Relaxed structures: PtGe2

The outermost plane of Ge on both faces of a (100) film of PtGe2 was replaced by Al, Cu or Pb. The film has 12 atoms in its cell. They relaxed, at the in-plane lattice that an earlier step gave it.

A (100) film of PtGe2, about 12 Å thick, relaxed in PBE (VASP):
12
Lattice="6.2666 0 0 0 2.9913 0 0 0 23.7176" pbc="T T F"
Ge 4.052 0 6.488
Pt 6.23 0 7.663
Ge 2.355 0 8.416
Ge 5.406 1.496 9.437
Pt 3.101 1.496 10.434
Ge 0.789 1.496 11.376
Ge 3.922 0 12.342
Pt 6.235 0 13.284
Ge 2.273 0 14.281
Ge 5.488 1.496 15.302
Pt 3.097 1.496 16.055
Ge 0.918 1.496 17.23

A (100) film of PtGe2, about 12 Å thick, with Al for the outermost Ge, relaxed in PBE (VASP):
12
Lattice="6.2666 0 0 0 2.9913 0 0 0 23.7262" pbc="T T F"
Al 4.138 0 6.496
Pt 0.009 0 7.681
Ge 2.388 0 8.41
Ge 5.357 1.496 9.423
Pt 3.05 1.496 10.43
Ge 0.725 1.496 11.377
Ge 3.859 0 12.349
Pt 6.183 0 13.296
Ge 2.224 0 14.303
Ge 5.521 1.496 15.316
Pt 3.142 1.496 16.045
Al 1.004 1.496 17.23

A (100) film of PtGe2, about 12 Å thick, with Cu for the outermost Ge, relaxed in PBE (VASP):
12
Lattice="6.2666 0 0 0 2.9913 0 0 0 23.7262" pbc="T T F"
Cu 3.94 0 6.72
Pt 6.265 0 7.688
Ge 2.329 0 8.446
Ge 5.443 1.496 9.452
Pt 3.137 1.496 10.397
Ge 0.818 1.496 11.4
Ge 3.952 0 12.327
Pt 0.004 0 13.329
Ge 2.31 0 14.274
Ge 5.462 1.496 15.281
Pt 3.132 1.496 16.038
Cu 0.807 1.496 17.006

A (100) film of PtGe2, about 12 Å thick, with Pb for the outermost Ge, relaxed in PBE (VASP):
12
Lattice="6.2666 0 0 0 2.9913 0 0 0 23.7262" pbc="T T F"
Pb 3.916 0 5.975
Pt 6.253 0 7.627
Ge 2.335 0 8.45
Ge 5.466 1.496 9.421
Pt 3.144 1.496 10.41
Ge 0.818 1.496 11.39
Ge 3.951 0 12.336
Pt 0.011 0 13.316
Ge 2.333 0 14.305
Ge 5.469 1.496 15.276
Pt 3.12 1.496 16.099
Pb 0.783 1.496 17.752
